Relaxed structures: CoNi2

One point defect at a time was put into CoNi2: Co vacancy; Ni-on-Co antisite; Ni vacancy. The perfect cell has 27 atoms. Its lattice was held, and the atoms relaxed.

CoNi2 (Immm), spin-polarized, relaxed in r2SCAN:
{"group": "Immm", "cell": {"a": 2.443, "b": 3.526, "c": 7.353}, "sites": [["Co", "2a", 0, 0, 0], ["Ni", "4i", 0, 0, 0.3339]]}

A neutral Co vacancy in CoNi2 (Immm), 27-atom cell, spin-polarized, relaxed in r2SCAN:
{"group": "Immm", "cell": {"a": 7.329, "b": 7.353, "c": 10.578}, "sites": [["Co", "4e", 0.1673, 0.5, 0.5], ["Co", "4i", 0, 0, 0.3315], ["Co", "8m", 0.1673, 0.5, 0.1667], ["Ni", "4g", 0, 0.334, 0], ["Ni", "8l", 0, 0.3332, 0.3323], ["Ni", "8n", 0.1676, 0.1669, 0.5], ["Ni", "16o", 0.1669, 0.1656, 0.1653]]}

A neutral Co vacancy in CoNi2 (Immm), 27-atom cell, spin-polarized, relaxed in PBEsol:
{"group": "Immm", "cell": {"a": 7.328, "b": 7.334, "c": 10.433}, "sites": [["Co", "4e", 0.1669, 0.5, 0.5], ["Co", "4i", 0, 0, 0.3312], ["Co", "8m", 0.1666, 0.5, 0.167], ["Ni", "4g", 0, 0.3346, 0], ["Ni", "8l", 0, 0.3336, 0.3327], ["Ni", "8n", 0.1675, 0.1662, 0.5], ["Ni", "16o", 0.1661, 0.165, 0.1656]]}

A neutral Ni-on-Co antisite in CoNi2 (Immm), 27-atom cell, spin-polarized, relaxed in r2SCAN:
{"group": "Immm", "cell": {"a": 7.329, "b": 7.353, "c": 10.578}, "sites": [["Co", "4e", 0.1643, 0, 0], ["Co", "4j", 0, 0.5, 0.1669], ["Co", "8m", 0.1676, 0, 0.3335], ["Ni", "2b", 0, 0.5, 0.5], ["Ni", "4h", 0, 0.1648, 0.5], ["Ni", "8l", 0, 0.1659, 0.1671], ["Ni", "8n", 0.1669, 0.3339, 0], ["Ni", "16o", 0.1678, 0.3334, 0.3334]]}

A neutral Ni-on-Co antisite in CoNi2 (Immm), 27-atom cell, spin-polarized, relaxed in PBEsol:
{"group": "Immm", "cell": {"a": 7.328, "b": 7.334, "c": 10.433}, "sites": [["Co", "4e", 0.1641, 0.5, 0.5], ["Co", "4i", 0, 0, 0.3327], ["Co", "8m", 0.1668, 0.5, 0.1666], ["Ni", "2a", 0, 0, 0], ["Ni", "4g", 0, 0.3355, 0], ["Ni", "8l", 0, 0.334, 0.3331], ["Ni", "8n", 0.1667, 0.1655, 0.5], ["Ni", "16o", 0.1674, 0.1661, 0.1669]]}

A neutral Ni vacancy in CoNi2 (Immm), 27-atom cell, spin-polarized, relaxed in r2SCAN:
{"group": "Imm2", "cell": {"a": 7.329, "b": 10.578, "c": 7.353}, "sites": [["Co", "2b", 0, 0.5, 0.3335], ["Co", "4c", 0.1665, 0, 0.8342], ["Co", "4d", 0, 0.1677, 0.3343], ["Co", "8e", 0.1669, 0.3346, 0.8319], ["Ni", "2b", 0, 0.5, 0.9949], ["Ni", "4c", 0.1659, 0, 0.4991], ["Ni", "4c", 0.1671, 0, 0.1675], ["Ni", "4d", 0, 0.1673, 0.9995], ["Ni", "4d", 0, 0.1675, 0.6666], ["Ni", "8e", 0.165, 0.3361, 0.501], ["Ni", "8e", 0.1667, 0.3336, 0.1674]]}

A neutral Ni vacancy in CoNi2 (Immm), 27-atom cell, spin-polarized, relaxed in PBEsol:
{"group": "Imm2", "cell": {"a": 7.328, "b": 10.433, "c": 7.334}, "sites": [["Co", "2a", 0, 0, 0.6672], ["Co", "4c", 0.1672, 0.5, 0.1658], ["Co", "4d", 0, 0.3331, 0.6664], ["Co", "8e", 0.1659, 0.1662, 0.1674], ["Ni", "2a", 0, 0, 0.006], ["Ni", "4c", 0.1675, 0.5, 0.5017], ["Ni", "4c", 0.1703, 0.5, 0.8319], ["Ni", "4d", 0, 0.3329, 0.3323], ["Ni", "4d", 0, 0.3342, 0.9999], ["Ni", "8e", 0.1655, 0.165, 0.4995], ["Ni", "8e", 0.1664, 0.1668, 0.8326]]}
